Relaxed structures: Ni4SiGe3

In Ni4SiGe3, every Ni atom was replaced by Co, Pd or Pt. Each began in the structure of Ni4SiGe3, and the atoms and the lattice relaxed within its symmetry.

Pd4SiGe3 (Pm), relaxed in PBE (VASP):
{"group": "Pm", "cell": {"a": 5.784, "b": 3.555, "c": 6.31, "beta": 90.04}, "sites": [["Ge", "1a", 0.1854, 0, 0.5783], ["Ge", "1b", 0.3167, 0.5, 0.0748], ["Ge", "1b", 0.8179, 0.5, 0.4218], ["Pd", "1a", 0.5061, 0, 0.3053], ["Pd", "1a", 0.9982, 0, 0.1832], ["Pd", "1b", 0.5035, 0.5, 0.699], ["Pd", "1b", 0.9862, 0.5, 0.8141], ["Si", "1a", 0.686, 0, 0.9235]]}

Pt4SiGe3 (Pm), relaxed in PBE (VASP):
{"group": "Pm", "cell": {"a": 5.8, "b": 3.715, "c": 6.128, "beta": 90.2}, "sites": [["Ge", "1a", 0.187, 0, 0.5875], ["Ge", "1b", 0.3139, 0.5, 0.0865], ["Ge", "1b", 0.8163, 0.5, 0.4113], ["Pt", "1a", 0.501, 0, 0.3041], ["Pt", "1a", 0.9917, 0, 0.182], ["Pt", "1b", 0.5103, 0.5, 0.7046], ["Pt", "1b", 0.9944, 0.5, 0.8095], ["Si", "1a", 0.6855, 0, 0.9145]]}

Pd4SiGe3 (Pm), held on the lattice of Ni4SiGe3, relaxed in PBE (VASP):
{"group": "Pm", "cell": {"a": 5.354, "b": 3.443, "c": 5.8, "beta": 90.0}, "sites": [["Ge", "1a", 0.1719, 0, 0.5848], ["Ge", "1b", 0.3307, 0.5, 0.0814], ["Ge", "1b", 0.8309, 0.5, 0.4155], ["Pd", "1a", 0.0105, 0, 0.1772], ["Pd", "1a", 0.5156, 0, 0.3154], ["Pd", "1b", 0.4909, 0.5, 0.6872], ["Pd", "1b", 0.9782, 0.5, 0.8207], ["Si", "1a", 0.6714, 0, 0.9179]]}
